Relaxed structures: MgVN2

Films of MgVN2 with (10-10) faces were cut to different thicknesses. Each has the bulk's composition, and bare surfaces. Indices refer to the conventional cell of the ordered crystal (R-3m). On the cubic axes of the simpler crystal in which Mg and V aren't told apart, (10-10) is of the type {211}. The in-plane lattice was held at the bulk's, and all atoms relaxed.

The (10-10) surface of MgVN2 (R-3m), 4.2 Å film, spin-polarized, relaxed in r2SCAN:
20
Lattice="2.9279 0 0 0 14.8942 0 0 0 16.334" pbc="T T F"
N 1.464 8.365 6.507
V 1.464 12.6 6.53
N 1.464 1.706 6.724
Mg 0 9.721 6.842
Mg 1.464 4.958 6.929
N 0 13.611 7.177
V 0 2.436 7.422
N 0 6.198 7.58
N 1.464 11.217 7.598
Mg 1.464 0 8.167
V 1.464 7.447 8.167
N 1.464 3.677 8.736
N 0 8.696 8.754
V 0 12.458 8.912
N 0 1.284 9.157
Mg 1.464 9.936 9.405
Mg 0 5.174 9.492
N 1.464 13.188 9.61
V 1.464 2.294 9.804
N 1.464 6.529 9.827

The (10-10) surface of MgVN2 (R-3m), 4.2 Å film, spin-polarized, relaxed in PBEsol:
20
Lattice="2.8873 0 0 0 14.9708 0 0 0 16.334" pbc="T T F"
N 1.444 8.366 6.507
V 1.444 12.622 6.562
N 1.444 1.703 6.716
Mg 1.444 5.007 6.874
Mg 0 9.736 6.855
N 0 13.659 7.2
V 0 2.459 7.421
N 0 6.245 7.567
N 1.444 11.263 7.646
Mg 1.444 0 8.167
V 1.444 7.485 8.167
N 1.444 3.708 8.688
N 0 8.726 8.767
V 0 12.512 8.913
N 0 1.312 9.134
Mg 0 5.235 9.479
Mg 1.444 9.964 9.46
N 1.444 13.268 9.618
V 1.444 2.349 9.772
N 1.444 6.604 9.826

The (10-10) surface of MgVN2 (R-3m), 5.0 Å film, spin-polarized, relaxed in r2SCAN:
24
Lattice="2.9279 0 0 0 14.8942 0 0 0 17.1675" pbc="T T F"
V 1.464 12.899 5.744
N 0 13.912 6.182
N 1.464 2.208 6.389
N 1.464 11.574 6.931
Mg 0 10.023 7.228
Mg 1.464 0.223 7.33
V 0 2.64 7.341
Mg 1.464 5.269 7.294
N 1.464 8.766 7.803
N 0 6.32 8.232
V 0 12.387 8.315
N 0 1.252 8.545
N 1.464 3.712 8.623
V 1.464 7.472 8.852
N 1.464 13.539 8.935
N 0 11.093 9.365
V 1.464 2.325 9.827
Mg 0 4.741 9.837
Mg 1.464 9.836 9.939
Mg 0 14.59 9.874
N 0 8.285 10.236
N 0 2.756 10.779
N 1.464 5.947 10.986
V 0 6.959 11.424

The (10-10) surface of MgVN2 (R-3m), 5.0 Å film, spin-polarized, relaxed in PBEsol:
24
Lattice="2.8873 0 0 0 14.9708 0 0 0 17.1675" pbc="T T F"
V 1.444 12.973 5.756
N 0 13.991 6.206
N 1.444 2.219 6.386
N 1.444 11.653 6.947
Mg 0 10.092 7.24
Mg 1.444 0.231 7.33
Mg 1.444 5.279 7.266
V 0 2.663 7.354
N 1.444 8.807 7.82
N 0 6.361 8.215
V 0 12.469 8.31
N 0 1.264 8.551
N 1.444 3.726 8.617
V 1.444 7.492 8.858
N 1.444 13.6 8.952
N 0 11.155 9.348
V 1.444 2.328 9.814
Mg 0 4.759 9.837
Mg 1.444 9.869 9.928
Mg 0 14.682 9.901
N 0 8.308 10.22
N 0 2.771 10.782
N 1.444 5.97 10.961
V 0 6.988 11.411

The (10-10) surface of MgVN2 (R-3m), 5.8 Å film, spin-polarized, relaxed in r2SCAN:
28
Lattice="2.9279 0 0 0 14.8942 0 0 0 18.001" pbc="T T F"
Mg 1.464 5.162 6.541
N 1.464 8.709 6.467
N 1.464 1.624 6.712
V 1.464 12.623 6.692
Mg 0 9.959 7.108
N 0 6.364 7.22
N 0 13.623 7.311
V 0 2.349 7.532
V 1.464 7.606 7.673
N 1.464 3.752 7.965
N 1.464 11.299 7.99
Mg 1.464 0.066 8.17
N 0 8.568 8.892
Mg 0 4.965 9
V 0 12.412 9
N 0 1.361 9.109
Mg 1.464 9.863 9.831
N 1.464 6.177 10.036
N 1.464 13.525 10.011
V 1.464 2.324 10.328
V 0 7.58 10.469
N 0 11.201 10.69
N 0 3.565 10.781
Mg 0 14.865 10.893
N 1.464 8.305 11.289
V 1.464 12.2 11.309
N 1.464 1.221 11.534
Mg 1.464 4.768 11.46

The (10-10) surface of MgVN2 (R-3m), 5.8 Å film, spin-polarized, relaxed in PBEsol:
28
Lattice="2.8873 0 0 0 14.9708 0 0 0 18.001" pbc="T T F"
Mg 1.444 5.192 6.532
N 1.444 8.746 6.457
N 1.444 1.642 6.704
V 1.444 12.674 6.828
Mg 0 10.004 7.117
N 0 6.402 7.223
N 0 13.713 7.307
V 0 2.373 7.537
V 1.444 7.646 7.679
N 1.444 3.773 7.952
N 1.444 11.329 8.074
Mg 1.444 0.082 8.177
N 0 8.592 8.886
Mg 0 4.99 9
V 0 12.476 9
N 0 1.388 9.115
Mg 1.444 9.898 9.824
N 1.444 13.622 9.927
N 1.444 6.207 10.049
V 1.444 2.335 10.321
V 0 7.608 10.464
N 0 11.238 10.694
N 0 3.579 10.778
Mg 0 14.947 10.884
V 1.444 12.278 11.173
N 1.444 8.339 11.297
N 1.444 1.234 11.544
Mg 1.444 4.788 11.469

The (10-10) surface of MgVN2 (R-3m), 6.7 Å film, spin-polarized, relaxed in r2SCAN:
32
Lattice="2.9279 0 0 0 14.8942 0 0 0 18.8345" pbc="T T F"
N 1.464 8.669 6.003
V 1.464 13.063 6.282
Mg 1.464 4.942 6.635
Mg 0 9.956 6.718
N 1.464 2.76 6.793
N 0 13.984 6.993
N 0 6.179 7.133
V 1.464 7.692 7.33
N 1.464 11.577 7.308
V 0 2.832 7.922
Mg 1.464 0.248 8.115
N 0 8.527 8.342
V 0 12.358 8.572
N 1.464 3.926 8.944
N 0 1.422 9.183
Mg 0 5.559 9.216
Mg 1.464 9.335 9.619
N 1.464 13.472 9.651
N 0 10.969 9.891
V 1.464 2.536 10.262
N 1.464 6.367 10.492
Mg 0 14.646 10.719
V 1.464 12.062 10.913
N 0 3.318 11.526
V 0 7.202 11.505
N 1.464 8.715 11.702
N 1.464 0.91 11.841
N 0 12.135 12.042
Mg 1.464 4.938 12.117
Mg 0 9.952 12.199
V 0 1.831 12.553
N 0 6.226 12.831

The (10-10) surface of MgVN2 (R-3m), 6.7 Å film, spin-polarized, relaxed in PBEsol:
32
Lattice="2.8873 0 0 0 14.9708 0 0 0 18.8345" pbc="T T F"
N 1.444 8.703 6.014
V 1.444 13.063 6.397
Mg 1.444 5.011 6.62
Mg 0 10.004 6.737
N 1.444 2.894 6.758
N 0 14.033 7.031
N 0 6.263 7.155
V 1.444 7.742 7.362
N 1.444 11.581 7.382
V 0 2.831 7.901
Mg 1.444 0.216 8.142
N 0 8.593 8.376
V 0 12.428 8.622
N 1.444 3.9 8.938
N 0 1.42 9.179
Mg 0 5.574 9.202
Mg 1.444 9.397 9.633
N 1.444 13.551 9.656
N 0 11.071 9.896
V 1.444 2.543 10.212
N 1.444 6.377 10.458
Mg 0 14.754 10.692
V 1.444 12.14 10.933
N 0 3.39 11.452
V 0 7.229 11.473
N 1.444 8.708 11.68
N 1.444 0.938 11.803
Mg 1.444 4.967 12.097
N 0 12.076 12.076
Mg 0 9.959 12.214
V 0 1.907 12.437
N 0 6.268 12.821
